TiWAl (P-6m2)

The starting structure is that of Ti (P6/mmm), with 1/3 of the Ti replaced by W and 1/3 of the Ti replaced by Al in one ordered arrangement.

How was it computed?
Structure relaxed by PBEsol in our DFT code. Relaxed separately: the machine-learned potential PET-OMat-S and RPBE (VASP).

Computing times, on virtual CPUs of a shared Intel Xeon (Granite Rapids) server
Method | k-points | One run
PBEsol (our DFT code) | 10×10×14 | 30 s on 1 CPU
RPBE (VASP) | 10×10×14 | not given
r2SCAN (our DFT code) | 10×10×14 | 1.7 min on 1 CPU
PET-OMat-S | n/a | under 1 s on 1 CPU
One run is the wall time to compute the 3-atom cell from scratch, at fixed geometry with those k-points, plus any analysis of its bands, orbitals and charges, which differs between methods.

A machine-learned potential finds that this structure, once disturbed, distorts and gains at least 79 meV per atom. The density of states is a broadened average over interpolated bands, and can be 20% or more from the value at the Fermi level itself. The Fermi velocity is from interpolated bands, which at times puts it 10 to 20% too low.

Where are the atoms?
{"space_group": "P-6m2 (No. 187)", "abc_angstrom": [4.495, 4.495, 2.664], "angles": [90, 90, 120], "sites": [["Al", "1a", 0, 0, 0], ["Ti", "1d", 0.3333, 0.6667, 0.5], ["W", "1f", 0.6667, 0.3333, 0.5]]}

What is known of its stability?
At 0 K, PBEsol finds it unstable, with imaginary vibration at the zone centre (down to 100i cm⁻¹).

What does the calculation predict?
Property | PBEsol | PET-OMat-S | RPBE
Formation energy (eV/atom) | −0.048 | −0.036 | −0.036
Volume per atom (Å³) | 15.54 | 16.07 | 16.31
Density of states at E_F (states/eV per atom) | 0.45 | n/a | 0.47
Highest phonon at Γ (cm⁻¹) | 303 | 281 | n/a
Mean Fermi velocity (10⁵ m/s) | 5.0 | n/a | 4.8

It has no band gap in PBEsol, and the states at the Fermi level are mainly Ti d and W d. The force field EAM disagrees on the volume per atom, giving 17.84 Å³.